Computed properties of LuZrTi4Co6 (I4/mmm)

This crystal was built from ScTi2Co3 (P4/mmm) by replacing 50% of the Sc by Lu in an ordered pattern, then replacing Sc by Zr.

We optimised the atoms and lattice with plane-wave r2SCAN in our DFT code, keeping the symmetry. For comparison we relaxed it with PBEsol (our DFT code) and the machine-learned potential PET-OMat-S.

Computing times, on virtual CPUs of a shared AMD EPYC server
Method | k-points | One run
r2SCAN (our DFT code) | 7×7×7 | 1.8 min on 2 CPUs
PBEsol (our DFT code) | 7×7×7 | 1.8 min on 2 CPUs
rMS-RPBEl (VASP) | 7×7×7 | not given
r2SCAN (our DFT code, second run) | 7×7×7 | 1.8 min on 1 CPU
PET-OMat-S | n/a | under 1 s on 1 CPU
PBEsol+DMFT (w2dynamics) | 8×8×8 | not given
One run is the wall time to compute the 12-atom cell from scratch, at fixed geometry with those k-points, plus any analysis of its bands, orbitals and charges, which differs between methods. DMFT's k-points and times are for primitive cells, which can have fewer atoms, and one run covers its bands and all the iterations of its loop.

r2SCAN tends to overstate a metal's moments. The density of states is a broadened average over interpolated bands, and can be 20% or more from the value at the Fermi level itself. The spins were started parallel, and another order may lie lower.

{"space_group": "I4/mmm (No. 139)", "abc_angstrom": [4.33, 4.33, 18.582], "angles": [90, 90, 90], "sites": [["Lu", "2a", 0, 0, 0], ["Zr", "2b", 0, 0, 0.5], ["Ti", "4e", 0, 0, 0.1702], ["Ti", "4e", 0, 0, 0.3297], ["Co", "4d", 0, 0.5, 0.25], ["Co", "8g", 0, 0.5, 0.0962]]}

Formation energy (eV/atom): r2SCAN gives −0.365, PBEsol gives −0.364, PET-OMat-S gives −0.349
Spin moment per atom (μB): r2SCAN gives 0.41, PBEsol gives 0.00
Volume per atom (Å³): r2SCAN gives 14.51, PBEsol gives 13.67, PET-OMat-S gives 14.26
Bulk modulus (GPa): PET-OMat-S gives 144
Density of states within 0.4 eV of E_F (states/eV per atom): r2SCAN gives 0.51, PBEsol gives 0.93

It has no band gap in r2SCAN. LDA in the program VASP disagrees on the density of states within 0.4 eV of E_F, giving 1.20 states/eV per atom. The hybrid HSE06 in our DFT code has no result, as its electronic state failed the program's own checks. Dynamical mean-field theory (PBEsol+DMFT in w2dynamics; U = 7.3 eV and J = 0.88 eV on Co d; U = 3.7 eV and J = 0.57 eV on Ti d; no 4f states) describes the paramagnet at 600 K. Such results depend on U and J. The paramagnet is a Fermi liquid. It has a mass enhancement of 1.7 and no large unscreened d moment.

At 0 K, r2SCAN finds no imaginary vibration at the zone centre, though PET-OMat-S finds it unstable, with imaginary vibration in a supercell of 48 atoms (down to 31i cm⁻¹).